Relaxed structures from a DFT study of Be on C's site in C (Fd-3m)

They can include metastable forms and reference structures, such as a clean host or a free molecule. Learned potentials proposed many of the starting structures, and made any amorphous part.

A periodic cell (BeC127, charge +1, net moment 3 μB), relaxed in HSE06:
128
Lattice="7.1195 -7.1195 0 7.1195 0 7.1195 0 -7.1195 7.1195" pbc="T T T"
C 4.885 -3.988 1.344
C 3.132 -2.235 1.346
C 6.592 -5.69 1.43
C 1.438 -0.541 1.439
C 7.57 -8.459 2.238
C 5.78 -6.667 2.238
C 4.004 -4.89 2.229
C 2.227 -3.113 2.229
C 6.681 -7.559 3.122
C 4.885 -5.776 3.131
C 8.457 -5.781 3.124
C 3.118 -4 3.119
C 6.671 -3.988 3.132
C 1.341 -2.235 3.133
C 4.898 -2.221 3.118
C 3.131 -0.447 3.133
C 7.565 -10.23 4.008
C 9.347 -8.451 4.011
C 5.788 -8.45 4.009
C 4.007 -6.675 4.008
C 7.567 -6.67 4.01
C 2.227 -4.89 4.006
C 5.787 -4.891 4.011
C 4.008 -3.111 4.008
C 6.678 -9.339 4.899
C 4.899 -7.561 4.899
C 8.458 -7.56 4.9
C 3.131 -5.774 4.884
C 6.679 -5.781 4.901
C 10.237 -5.78 4.9
C 1.341 -3.987 4.884
C 4.898 -4.001 4.899
C 8.459 -4.002 4.9
C 3.117 -2.221 4.898
C 6.67 -2.234 4.885
C 4.885 -0.446 4.886
C 7.57 -12.001 5.779
C 5.788 -10.23 5.789
C 9.347 -10.228 5.788
C 4.008 -8.45 5.788
C 7.567 -8.45 5.789
C 11.124 -8.451 5.788
C 2.236 -6.672 5.78
C 5.788 -6.671 5.789
C 9.347 -6.671 5.789
C 4.01 -4.891 5.788
C 7.568 -4.891 5.789
C 5.787 -3.114 5.788
C 1.438 -5.681 6.578
C 6.592 -0.531 6.587
C 6.68 -11.117 6.68
C 4.899 -9.339 6.678
C 8.458 -9.339 6.678
C 3.122 -7.559 6.68
C 6.679 -7.56 6.679
C 10.236 -7.56 6.679
C 4.901 -5.781 6.678
C 8.459 -5.781 6.679
C 12.016 -5.782 6.68
C 3.132 -3.987 6.671
C 6.679 -4.003 6.678
C 10.238 -4.002 6.677
C 4.885 -2.233 6.672
C 8.457 -2.226 6.679
Be 7.558 -13.79 7.568
C 5.78 -12.001 7.57
C 9.356 -12.002 7.57
C 4.007 -10.231 7.563
C 7.567 -10.229 7.568
C 11.126 -10.23 7.573
C 2.236 -8.459 7.566
C 5.788 -8.45 7.568
C 9.347 -8.45 7.568
C 12.9 -8.46 7.566
C 4.01 -6.671 7.568
C 7.568 -6.671 7.568
C 11.128 -6.671 7.568
C 5.788 -4.891 7.569
C 9.347 -4.891 7.569
C 7.567 -3.112 7.568
C 8.457 -11.116 8.457
C 6.679 -9.338 8.458
C 10.237 -9.339 8.459
C 4.901 -7.561 8.458
C 8.459 -7.56 8.458
C 12.016 -7.559 8.457
C 3.122 -5.783 8.456
C 6.679 -5.781 8.457
C 10.237 -5.781 8.457
C 4.899 -4.002 8.458
C 8.458 -4.003 8.457
C 6.68 -2.224 8.456
C 11.128 -12.01 9.348
C 5.787 -10.228 9.348
C 9.347 -10.23 9.348
C 12.907 -10.231 9.348
C 4.01 -8.45 9.348
C 11.128 -8.45 9.348
C 7.568 -8.45 9.347
C 5.788 -6.67 9.347
C 9.347 -6.67 9.348
C 7.567 -4.891 9.348
C 9.356 -13.789 9.356
C 7.568 -12 9.359
C 10.238 -11.121 10.237
C 8.459 -9.339 10.237
C 12.019 -9.34 10.238
C 6.679 -7.561 10.235
C 10.237 -7.561 10.236
C 4.899 -5.781 10.237
C 8.458 -5.781 10.236
C 6.678 -4.002 10.237
C 11.127 -13.786 11.129
C 9.348 -12.01 11.129
C 12.907 -12.01 11.127
C 7.574 -10.23 11.128
C 11.128 -10.231 11.128
C 5.787 -8.45 11.125
C 9.348 -8.451 11.127
C 7.567 -6.671 11.126
C 12.02 -11.12 12.018
C 10.239 -9.34 12.018
C 8.457 -7.56 12.013
C 6.68 -5.782 12.014
C 12.9 -13.793 12.898
C 11.128 -12.011 12.907
C 9.348 -10.231 12.907
C 7.568 -8.461 12.897

A periodic cell (BeC127), relaxed in HSE06:
128
Lattice="7.1195 -7.1195 0 7.1195 0 7.1195 0 -7.1195 7.1195" pbc="T T T"
C 4.878 -3.988 1.336
C 3.134 -2.235 1.336
C 6.546 -5.732 1.39
C 1.402 -0.531 1.398
C 7.587 -8.466 2.244
C 5.764 -6.661 2.243
C 4.002 -4.89 2.23
C 2.23 -3.113 2.23
C 6.68 -7.561 3.115
C 4.878 -5.784 3.132
C 8.458 -5.792 3.111
C 3.114 -4.002 3.117
C 6.665 -4.001 3.119
C 1.335 -2.235 3.13
C 4.898 -2.222 3.119
C 3.131 -0.445 3.128
C 7.57 -10.23 4.008
C 5.788 -8.451 4.006
C 9.348 -8.453 4.011
C 4.007 -6.671 4.008
C 7.566 -6.673 4.005
C 2.23 -4.889 4.006
C 5.785 -4.894 4.01
C 4.008 -3.111 4.008
C 6.678 -9.341 4.898
C 4.9 -7.562 4.898
C 8.457 -7.562 4.898
C 3.134 -5.784 4.883
C 6.68 -5.782 4.897
C 10.234 -5.781 4.896
C 1.335 -3.989 4.883
C 4.898 -4 4.897
C 8.459 -4.003 4.898
C 3.116 -2.222 4.898
C 6.666 -2.227 4.892
C 4.885 -0.445 4.888
C 7.586 -11.996 5.771
C 5.788 -10.234 5.788
C 9.348 -10.229 5.786
C 4.008 -8.45 5.789
C 7.567 -8.452 5.787
C 11.126 -8.449 5.789
C 2.252 -6.65 5.77
C 5.788 -6.671 5.787
C 9.345 -6.672 5.787
C 4.014 -4.89 5.785
C 7.566 -4.891 5.787
C 5.79 -3.109 5.792
C 1.401 -5.725 6.581
C 6.565 -0.523 6.592
C 6.68 -11.125 6.678
C 4.9 -9.341 6.676
C 8.457 -9.342 6.677
C 3.121 -7.558 6.68
C 6.678 -7.562 6.677
C 10.233 -7.56 6.679
C 4.901 -5.781 6.678
C 8.456 -5.781 6.677
C 12.003 -5.777 6.68
C 3.129 -3.994 6.673
C 6.681 -4 6.68
C 10.234 -4 6.679
C 4.885 -2.231 6.673
C 8.464 -2.219 6.689
C 5.764 -11.997 7.577
C 9.364 -12.003 7.555
C 4.007 -10.231 7.568
C 7.566 -10.235 7.565
C 11.13 -10.228 7.572
C 2.252 -8.467 7.589
C 5.788 -8.452 7.567
C 9.344 -8.453 7.567
C 12.911 -8.44 7.58
C 4.01 -6.672 7.567
C 7.565 -6.672 7.567
C 11.121 -6.67 7.569
C 5.789 -4.891 7.567
C 9.344 -4.891 7.567
C 7.569 -3.109 7.57
Be 7.688 -13.691 7.668
C 8.457 -11.13 8.447
C 6.679 -9.343 8.456
C 10.234 -9.343 8.458
C 4.902 -7.561 8.458
C 8.456 -7.562 8.457
C 12.003 -7.558 8.462
C 3.119 -5.786 8.454
C 6.679 -5.781 8.458
C 10.232 -5.78 8.459
C 4.901 -4.002 8.459
C 8.459 -4.001 8.459
C 6.686 -2.221 8.462
C 7.572 -12.022 9.338
C 11.127 -12.013 9.345
C 5.785 -10.23 9.345
C 9.344 -10.236 9.345
C 12.908 -10.23 9.347
C 4.014 -8.454 9.349
C 7.566 -8.452 9.347
C 11.121 -8.452 9.349
C 5.788 -6.672 9.348
C 9.344 -6.671 9.347
C 7.567 -4.891 9.347
C 9.366 -13.806 9.359
C 10.237 -11.123 10.235
C 8.458 -9.341 10.236
C 12.017 -9.341 10.236
C 6.681 -7.559 10.237
C 10.235 -7.56 10.238
C 4.9 -5.78 10.237
C 8.459 -5.779 10.236
C 6.68 -4.001 10.237
C 11.13 -13.787 11.13
C 9.344 -12.013 11.123
C 12.908 -12.011 11.127
C 7.577 -10.229 11.129
C 11.126 -10.231 11.127
C 9.346 -8.45 11.129
C 5.79 -8.447 11.129
C 7.569 -6.669 11.128
C 12.017 -11.122 12.017
C 10.237 -9.34 12.019
C 8.464 -7.55 12.017
C 6.684 -5.777 12.015
C 12.908 -13.78 12.914
C 11.121 -12.01 12.906
C 9.345 -10.229 12.909
C 7.588 -8.425 12.932

A periodic cell (BeC127, charge -1, net moment 1 μB), relaxed in HSE06:
128
Lattice="7.1195 -7.1195 0 7.1195 0 7.1195 0 -7.1195 7.1195" pbc="T T T"
C 4.882 -3.996 1.332
C 3.127 -2.235 1.331
C 6.571 -5.728 1.392
C 1.401 -0.507 1.399
C 7.586 -8.464 2.235
C 5.768 -6.668 2.232
C 3.998 -4.894 2.224
C 2.225 -3.116 2.225
C 6.679 -7.565 3.11
C 4.882 -5.787 3.123
C 8.455 -5.792 3.107
C 3.113 -4.004 3.114
C 6.672 -4.003 3.115
C 1.332 -2.235 3.124
C 4.896 -2.224 3.113
C 3.128 -0.442 3.125
C 7.569 -10.234 4.004
C 5.786 -8.452 4.003
C 9.344 -8.455 4.006
C 4.004 -6.671 4.002
C 7.563 -6.675 4
C 2.225 -4.893 4.002
C 5.783 -4.895 4.004
C 4.005 -3.114 4.004
C 6.676 -9.346 4.893
C 4.895 -7.564 4.892
C 8.454 -7.565 4.893
C 3.128 -5.787 4.883
C 6.676 -5.785 4.892
C 10.232 -5.783 4.892
C 1.332 -3.994 4.884
C 4.896 -4.005 4.894
C 8.454 -4.003 4.893
C 3.113 -2.224 4.893
C 6.672 -2.225 4.893
C 4.882 -0.442 4.884
C 7.585 -12.004 5.773
C 5.785 -10.235 5.785
C 9.345 -10.232 5.782
C 4.004 -8.451 5.786
C 7.563 -8.455 5.783
C 11.118 -8.454 5.783
C 2.241 -6.654 5.773
C 5.784 -6.675 5.783
C 9.341 -6.674 5.782
C 4.008 -4.892 5.783
C 7.562 -4.893 5.782
C 5.782 -3.114 5.785
C 1.401 -5.722 6.608
C 6.571 -0.501 6.615
C 6.679 -11.128 6.672
C 4.895 -9.345 6.673
C 8.454 -9.346 6.673
C 3.115 -7.561 6.677
C 6.675 -7.564 6.673
C 10.23 -7.564 6.674
C 4.898 -5.784 6.673
C 8.453 -5.783 6.673
C 12.006 -5.784 6.674
C 3.127 -3.994 6.677
C 6.676 -4.003 6.674
C 10.232 -4.002 6.673
C 4.882 -2.233 6.676
C 8.456 -2.218 6.683
C 9.36 -12.004 7.544
Be 7.628 -13.793 7.564
C 5.769 -12.007 7.569
C 4.004 -10.236 7.566
C 7.562 -10.238 7.563
C 11.124 -10.232 7.561
C 2.241 -8.464 7.584
C 5.784 -8.455 7.563
C 9.341 -8.456 7.564
C 12.889 -8.46 7.559
C 4.006 -6.674 7.563
C 7.563 -6.674 7.564
C 11.118 -6.674 7.564
C 5.784 -4.893 7.564
C 9.341 -4.893 7.563
C 7.562 -3.11 7.565
C 8.456 -11.13 8.444
C 6.676 -9.345 8.453
C 10.233 -9.346 8.454
C 4.897 -7.565 8.454
C 8.453 -7.565 8.454
C 12.006 -7.564 8.454
C 3.115 -5.788 8.45
C 6.675 -5.783 8.454
C 10.23 -5.784 8.454
C 4.895 -4.003 8.454
C 8.454 -4.003 8.454
C 6.679 -2.219 8.455
C 7.561 -12.025 9.331
C 11.123 -12.017 9.341
C 5.783 -10.234 9.342
C 9.34 -10.238 9.342
C 12.905 -10.232 9.342
C 4.008 -8.456 9.344
C 7.563 -8.455 9.345
C 11.119 -8.454 9.344
C 5.784 -6.674 9.344
C 9.34 -6.674 9.345
C 7.563 -4.893 9.344
C 9.36 -13.814 9.355
C 10.234 -11.125 10.232
C 8.454 -9.345 10.235
C 12.015 -9.343 10.233
C 6.675 -7.563 10.234
C 10.232 -7.564 10.235
C 4.895 -5.784 10.235
C 8.454 -5.783 10.234
C 6.676 -4.003 10.235
C 11.124 -13.796 11.125
C 9.34 -12.016 11.119
C 12.905 -12.016 11.125
C 7.563 -10.234 11.124
C 11.123 -10.233 11.123
C 5.783 -8.453 11.123
C 9.34 -8.452 11.127
C 7.563 -6.673 11.126
C 12.015 -11.124 12.014
C 10.234 -9.342 12.015
C 8.456 -7.555 12.02
C 6.68 -5.783 12.017
C 12.888 -13.799 12.895
C 11.119 -12.013 12.903
C 9.34 -10.23 12.905
C 7.562 -8.442 12.915

A periodic cell (BeC127, charge -2), relaxed in HSE06:
128
Lattice="7.1195 -7.1195 0 7.1195 0 7.1195 0 -7.1195 7.1195" pbc="T T T"
C 4.886 -3.995 1.326
C 3.123 -2.233 1.329
C 6.617 -5.724 1.394
C 1.395 -0.501 1.392
C 7.583 -8.46 2.227
C 5.777 -6.654 2.231
C 4.003 -4.893 2.225
C 2.224 -3.115 2.226
C 6.679 -7.56 3.106
C 4.887 -5.79 3.123
C 8.453 -5.786 3.107
C 3.114 -4.005 3.113
C 6.681 -3.994 3.123
C 1.327 -2.233 3.122
C 4.896 -2.224 3.112
C 3.123 -0.437 3.122
C 7.569 -10.235 4.005
C 9.344 -8.455 4.003
C 5.786 -8.449 4
C 4.004 -6.669 4.002
C 7.564 -6.673 3.999
C 2.224 -4.893 4.003
C 5.782 -4.892 4.005
C 4.003 -3.115 4.004
C 6.675 -9.343 4.891
C 4.894 -7.564 4.893
C 8.454 -7.564 4.892
C 3.123 -5.792 4.885
C 6.675 -5.784 4.893
C 10.236 -5.785 4.892
C 1.329 -3.997 4.887
C 4.896 -4.006 4.896
C 8.456 -4.003 4.894
C 3.113 -2.223 4.895
C 6.681 -2.232 4.884
C 4.885 -0.438 4.885
C 7.583 -12.009 5.781
C 5.788 -10.235 5.785
C 9.344 -10.233 5.783
C 4.003 -8.452 5.787
C 7.564 -8.455 5.783
C 11.121 -8.456 5.783
C 2.229 -6.655 5.778
C 5.783 -6.674 5.783
C 9.342 -6.674 5.782
C 4.003 -4.894 5.782
C 7.563 -4.894 5.783
C 5.783 -3.115 5.781
C 1.394 -5.728 6.618
C 6.618 -0.505 6.615
C 6.677 -11.129 6.677
C 4.895 -9.347 6.674
C 8.454 -9.345 6.675
C 3.11 -7.562 6.676
C 6.675 -7.565 6.673
C 10.234 -7.564 6.673
C 4.894 -5.784 6.673
C 8.455 -5.783 6.673
C 12.022 -5.788 6.677
C 3.124 -3.996 6.679
C 6.674 -4.004 6.673
C 10.238 -4.005 6.672
C 4.886 -2.235 6.68
C 8.453 -2.218 6.676
C 9.348 -12.005 7.544
C 12.895 -8.461 7.544
Be 7.559 -13.794 7.564
C 5.778 -12.007 7.583
C 4.002 -10.233 7.569
C 7.563 -10.238 7.565
C 11.121 -10.233 7.558
C 2.231 -8.46 7.584
C 5.782 -8.454 7.563
C 9.344 -8.455 7.564
C 3.999 -6.673 7.563
C 7.563 -6.674 7.563
C 11.125 -6.674 7.563
C 5.783 -4.894 7.564
C 9.343 -4.893 7.563
C 7.564 -3.111 7.562
C 12.022 -7.56 8.45
C 3.109 -5.784 8.45
C 6.677 -2.219 8.449
C 8.453 -11.129 8.453
C 6.674 -9.344 8.453
C 10.236 -9.344 8.455
C 4.893 -7.563 8.452
C 8.456 -7.564 8.454
C 6.675 -5.784 8.455
C 10.236 -5.783 8.453
C 4.894 -4.002 8.452
C 8.454 -4.003 8.454
C 9.351 -13.811 9.348
C 11.121 -12.016 9.34
C 5.781 -10.233 9.344
C 9.341 -10.235 9.341
C 12.906 -10.232 9.341
C 4.004 -8.454 9.345
C 7.563 -8.454 9.344
C 11.126 -8.449 9.34
C 5.782 -6.675 9.344
C 9.344 -6.673 9.344
C 7.563 -4.894 9.345
C 7.543 -12.005 9.352
C 10.234 -11.125 10.233
C 8.455 -9.345 10.234
C 12.016 -9.342 10.231
C 6.675 -7.564 10.234
C 10.235 -7.564 10.234
C 4.895 -5.783 10.234
C 8.454 -5.785 10.235
C 6.675 -4.003 10.235
C 11.123 -13.798 11.122
C 9.34 -12.017 11.122
C 12.907 -12.018 11.127
C 7.559 -10.234 11.124
C 11.124 -10.234 11.123
C 5.781 -8.455 11.122
C 9.341 -8.451 11.125
C 7.562 -6.675 11.129
C 12.016 -11.126 12.015
C 10.234 -9.343 12.015
C 8.453 -7.563 12.019
C 6.678 -5.788 12.022
C 12.896 -13.815 12.897
C 11.126 -12.019 12.906
C 9.341 -10.232 12.907
C 7.544 -8.462 12.895

A periodic cell (BeC127, charge +2, net moment 2 μB), relaxed in HSE06:
128
Lattice="7.1195 -7.1195 0 7.1195 0 7.1195 0 -7.1195 7.1195" pbc="T T T"
C 4.874 -3.991 1.343
C 3.126 -2.239 1.344
C 6.574 -5.697 1.423
C 1.436 -0.551 1.443
C 7.567 -8.464 2.235
C 5.781 -6.672 2.23
C 4.002 -4.893 2.225
C 2.225 -3.116 2.224
C 6.675 -7.562 3.119
C 4.874 -5.776 3.128
C 8.452 -5.786 3.119
C 3.107 -4.003 3.115
C 6.656 -3.993 3.126
C 1.335 -2.24 3.13
C 4.89 -2.225 3.115
C 3.126 -0.453 3.129
C 7.561 -10.234 4.004
C 5.784 -8.453 4.004
C 9.344 -8.455 4.006
C 4.005 -6.679 4.002
C 7.565 -6.674 4.006
C 2.225 -4.894 4.002
C 5.786 -4.896 4.006
C 4.006 -3.114 4.004
C 6.671 -9.342 4.895
C 4.894 -7.563 4.895
C 8.451 -7.564 4.897
C 3.126 -5.776 4.878
C 6.674 -5.784 4.896
C 10.23 -5.784 4.895
C 1.335 -3.988 4.877
C 4.89 -4.004 4.893
C 8.454 -4.006 4.895
C 3.108 -2.226 4.893
C 6.656 -2.236 4.882
C 4.874 -0.452 4.88
C 7.567 -12.003 5.773
C 5.785 -10.233 5.784
C 9.344 -10.232 5.783
C 4.007 -8.455 5.783
C 7.564 -8.454 5.784
C 11.121 -8.455 5.783
C 2.237 -6.676 5.774
C 5.786 -6.674 5.784
C 9.343 -6.675 5.784
C 4.008 -4.894 5.783
C 7.565 -4.895 5.785
C 5.786 -3.116 5.785
C 1.436 -5.677 6.565
C 6.574 -0.532 6.584
C 6.675 -11.12 6.676
C 4.894 -9.343 6.674
C 8.451 -9.342 6.674
C 3.119 -7.562 6.675
C 6.673 -7.563 6.674
C 10.227 -7.564 6.674
C 4.896 -5.784 6.674
C 8.452 -5.785 6.675
C 12.003 -5.785 6.675
C 3.126 -3.99 6.664
C 6.674 -4.006 6.674
C 10.23 -4.006 6.673
C 4.874 -2.238 6.665
C 8.452 -2.229 6.676
Be 7.591 -13.793 7.564
C 5.782 -12.009 7.564
C 9.357 -12.005 7.567
C 4.005 -10.236 7.557
C 7.565 -10.233 7.563
C 11.125 -10.231 7.57
C 2.237 -8.462 7.56
C 5.786 -8.454 7.564
C 9.343 -8.454 7.563
C 12.901 -8.459 7.563
C 4.008 -6.674 7.564
C 7.564 -6.674 7.564
C 11.124 -6.674 7.564
C 5.786 -4.894 7.564
C 9.343 -4.894 7.564
C 7.565 -3.115 7.564
C 8.452 -11.12 8.451
C 6.674 -9.342 8.453
C 10.23 -9.342 8.454
C 4.895 -7.564 8.453
C 8.452 -7.564 8.453
C 12.003 -7.563 8.452
C 3.119 -5.786 8.452
C 6.673 -5.785 8.453
C 10.227 -5.784 8.453
C 4.894 -4.005 8.453
C 8.451 -4.006 8.454
C 6.675 -2.228 8.451
C 7.576 -12.014 9.344
C 11.127 -12.013 9.344
C 5.786 -10.233 9.342
C 9.346 -10.233 9.344
C 12.904 -10.234 9.343
C 4.008 -8.455 9.344
C 7.565 -8.454 9.342
C 11.124 -8.454 9.345
C 5.786 -6.674 9.343
C 9.343 -6.674 9.343
C 7.564 -4.894 9.343
C 9.357 -13.791 9.353
C 10.232 -11.124 10.233
C 8.454 -9.342 10.232
C 12.014 -9.344 10.233
C 6.674 -7.564 10.231
C 10.23 -7.564 10.232
C 4.894 -5.785 10.232
C 8.451 -5.784 10.23
C 6.671 -4.006 10.232
C 11.125 -13.788 11.125
C 9.346 -12.013 11.124
C 12.904 -12.014 11.123
C 7.578 -10.234 11.123
C 11.125 -10.234 11.123
C 5.786 -8.452 11.121
C 9.346 -8.454 11.123
C 7.565 -6.673 11.121
C 12.014 -11.124 12.013
C 10.233 -9.343 12.014
C 8.452 -7.562 12.008
C 6.675 -5.786 12.008
C 12.901 -13.795 12.897
C 11.124 -12.013 12.902
C 9.346 -10.234 12.903
C 7.576 -8.454 12.902

A periodic cell (BeC127, net moment 2 μB), relaxed in HSE06:
128
Lattice="7.1195 -7.1195 0 7.1195 0 7.1195 0 -7.1195 7.1195" pbc="T T T"
C 4.886 -3.995 1.338
C 3.124 -2.235 1.336
C 6.581 -5.695 1.427
C 1.381 -0.528 1.422
C 7.577 -8.476 2.248
C 5.781 -6.676 2.233
C 4.003 -4.894 2.225
C 2.225 -3.118 2.225
C 6.679 -7.567 3.12
C 4.886 -5.782 3.124
C 8.455 -5.79 3.117
C 3.115 -4.005 3.113
C 6.67 -3.995 3.124
C 1.335 -2.241 3.131
C 4.895 -2.224 3.114
C 3.124 -0.446 3.125
C 7.566 -10.234 4.004
C 5.783 -8.454 4.006
C 9.344 -8.455 4.008
C 4.005 -6.673 4.003
C 7.564 -6.676 4.007
C 2.225 -4.893 4
C 5.784 -4.894 4.008
C 4.004 -3.114 4.004
C 6.675 -9.344 4.894
C 4.893 -7.563 4.895
C 8.456 -7.565 4.898
C 3.124 -5.782 4.883
C 6.675 -5.785 4.896
C 10.236 -5.785 4.895
C 1.334 -3.988 4.876
C 4.894 -4.004 4.894
C 8.456 -4.005 4.895
C 3.115 -2.224 4.894
C 6.67 -2.234 4.884
C 4.886 -0.447 4.883
C 7.577 -11.992 5.76
C 5.783 -10.232 5.785
C 9.344 -10.23 5.782
C 4 -8.452 5.785
C 7.562 -8.454 5.785
C 11.122 -8.454 5.783
C 2.229 -6.66 5.773
C 5.782 -6.674 5.785
C 9.344 -6.674 5.785
C 4.005 -4.893 5.783
C 7.563 -4.895 5.785
C 5.784 -3.117 5.784
C 1.381 -5.701 6.585
C 6.581 -0.534 6.581
C 6.68 -11.119 6.67
C 4.893 -9.342 6.674
C 8.455 -9.342 6.673
C 3.108 -7.561 6.677
C 6.674 -7.564 6.674
C 10.234 -7.564 6.674
C 4.893 -5.785 6.675
C 8.455 -5.784 6.674
C 12.012 -5.786 6.675
C 3.123 -3.994 6.671
C 6.676 -4.006 6.675
C 10.235 -4.004 6.675
C 4.886 -2.233 6.67
C 8.455 -2.226 6.68
Be 7.625 -13.794 7.564
C 5.782 -12.007 7.56
C 9.347 -12.005 7.55
C 4.005 -10.235 7.564
C 7.563 -10.232 7.562
C 11.125 -10.233 7.563
C 2.227 -8.462 7.577
C 5.782 -8.453 7.563
C 9.343 -8.453 7.564
C 12.902 -8.46 7.567
C 3.998 -6.674 7.564
C 7.563 -6.674 7.564
C 11.123 -6.674 7.564
C 5.782 -4.895 7.563
C 9.344 -4.895 7.564
C 7.563 -3.117 7.565
C 8.455 -11.122 8.447
C 6.675 -9.341 8.453
C 10.235 -9.344 8.452
C 4.893 -7.563 8.452
C 8.455 -7.563 8.453
C 12.012 -7.562 8.452
C 3.107 -5.788 8.451
C 6.673 -5.784 8.453
C 10.234 -5.784 8.454
C 4.893 -4.006 8.454
C 8.456 -4.007 8.454
C 6.681 -2.228 8.457
C 7.568 -12.009 9.349
C 11.119 -12.016 9.341
C 5.784 -10.231 9.343
C 9.343 -10.234 9.341
C 12.903 -10.235 9.343
C 4.005 -8.455 9.345
C 7.564 -8.453 9.343
C 11.123 -8.455 9.344
C 5.782 -6.674 9.342
C 9.343 -6.674 9.343
C 7.562 -4.894 9.342
C 9.348 -13.808 9.355
C 10.233 -11.125 10.233
C 8.456 -9.343 10.232
C 12.016 -9.344 10.234
C 6.675 -7.563 10.231
C 10.236 -7.563 10.232
C 4.893 -5.785 10.232
C 8.456 -5.782 10.23
C 6.675 -4.004 10.233
C 11.124 -13.794 11.124
C 9.343 -12.015 11.124
C 12.902 -12.014 11.121
C 7.567 -10.234 11.123
C 11.122 -10.233 11.123
C 5.784 -8.454 11.12
C 9.343 -8.452 11.122
C 7.564 -6.673 11.119
C 12.015 -11.123 12.012
C 10.232 -9.343 12.014
C 8.456 -7.558 12.009
C 6.68 -5.781 12.006
C 12.9 -13.791 12.894
C 11.124 -12.013 12.903
C 9.342 -10.234 12.905
C 7.569 -8.458 12.898

A periodic cell (BeC127, charge +1, net moment 1 μB), relaxed in DD-RSH-CAM:
128
Lattice="7.1195 -7.1195 0 7.1195 0 7.1195 0 -7.1195 7.1195" pbc="T T T"
C 4.885 -3.988 1.345
C 3.132 -2.235 1.346
C 6.592 -5.691 1.43
C 1.438 -0.541 1.439
C 7.57 -8.459 2.238
C 5.78 -6.668 2.238
C 4.004 -4.89 2.229
C 2.227 -3.113 2.229
C 6.681 -7.559 3.122
C 4.885 -5.776 3.131
C 8.457 -5.781 3.124
C 3.118 -4 3.119
C 6.671 -3.988 3.132
C 1.341 -2.235 3.133
C 4.898 -2.221 3.118
C 3.131 -0.447 3.133
C 7.565 -10.23 4.008
C 5.788 -8.45 4.009
C 9.347 -8.451 4.011
C 4.007 -6.675 4.008
C 7.567 -6.67 4.01
C 2.227 -4.89 4.006
C 5.787 -4.891 4.011
C 4.008 -3.111 4.008
C 6.678 -9.339 4.899
C 4.899 -7.561 4.899
C 8.458 -7.56 4.9
C 3.131 -5.774 4.884
C 6.679 -5.781 4.901
C 10.237 -5.78 4.9
C 1.341 -3.987 4.884
C 4.898 -4.001 4.899
C 8.459 -4.002 4.9
C 3.118 -2.221 4.898
C 6.67 -2.234 4.885
C 4.885 -0.446 4.886
C 7.57 -12.001 5.779
C 5.788 -10.23 5.789
C 9.347 -10.228 5.788
C 4.008 -8.45 5.788
C 11.124 -8.451 5.788
C 7.567 -8.45 5.789
C 2.236 -6.672 5.78
C 5.788 -6.671 5.789
C 9.347 -6.671 5.789
C 4.009 -4.891 5.788
C 7.568 -4.892 5.789
C 5.787 -3.114 5.788
C 1.438 -5.681 6.578
C 6.592 -0.531 6.587
C 6.681 -11.117 6.68
C 4.899 -9.339 6.678
C 8.458 -9.339 6.679
C 3.122 -7.558 6.68
C 6.679 -7.56 6.679
C 10.236 -7.56 6.679
C 4.901 -5.781 6.678
C 8.459 -5.781 6.679
C 12.016 -5.782 6.68
C 3.132 -3.987 6.671
C 6.679 -4.003 6.678
C 10.238 -4.002 6.677
C 4.885 -2.233 6.672
C 8.457 -2.226 6.679
Be 7.558 -13.79 7.568
C 5.78 -12.001 7.57
C 9.355 -12.002 7.57
C 4.007 -10.231 7.564
C 7.567 -10.229 7.568
C 11.126 -10.229 7.573
C 2.236 -8.459 7.566
C 5.788 -8.45 7.568
C 9.347 -8.45 7.568
C 12.9 -8.46 7.566
C 4.01 -6.671 7.568
C 7.568 -6.671 7.568
C 11.128 -6.671 7.568
C 5.788 -4.891 7.569
C 9.347 -4.891 7.569
C 7.567 -3.112 7.568
C 8.457 -11.116 8.457
C 6.679 -9.338 8.458
C 10.238 -9.339 8.459
C 4.901 -7.561 8.458
C 8.459 -7.56 8.458
C 12.016 -7.559 8.457
C 3.122 -5.783 8.456
C 6.679 -5.781 8.457
C 10.237 -5.782 8.457
C 4.899 -4.002 8.458
C 8.458 -4.003 8.457
C 6.68 -2.224 8.456
C 11.127 -12.01 9.348
C 5.787 -10.228 9.348
C 9.347 -10.229 9.348
C 12.907 -10.231 9.348
C 4.009 -8.45 9.348
C 11.128 -8.45 9.348
C 7.568 -8.45 9.347
C 5.788 -6.67 9.347
C 9.347 -6.67 9.348
C 7.567 -4.891 9.347
C 9.355 -13.789 9.356
C 7.568 -12 9.358
C 10.238 -11.121 10.237
C 8.459 -9.339 10.237
C 12.02 -9.34 10.238
C 6.679 -7.561 10.235
C 10.237 -7.561 10.236
C 4.899 -5.781 10.237
C 8.458 -5.781 10.236
C 6.678 -4.002 10.237
C 11.127 -13.786 11.129
C 9.348 -12.01 11.129
C 12.907 -12.01 11.127
C 7.574 -10.23 11.128
C 11.128 -10.231 11.128
C 5.787 -8.45 11.125
C 9.348 -8.451 11.127
C 7.567 -6.671 11.126
C 12.02 -11.121 12.018
C 10.239 -9.34 12.018
C 8.457 -7.56 12.013
C 6.68 -5.782 12.014
C 12.899 -13.793 12.898
C 11.128 -12.01 12.907
C 9.348 -10.231 12.907
C 7.568 -8.461 12.897
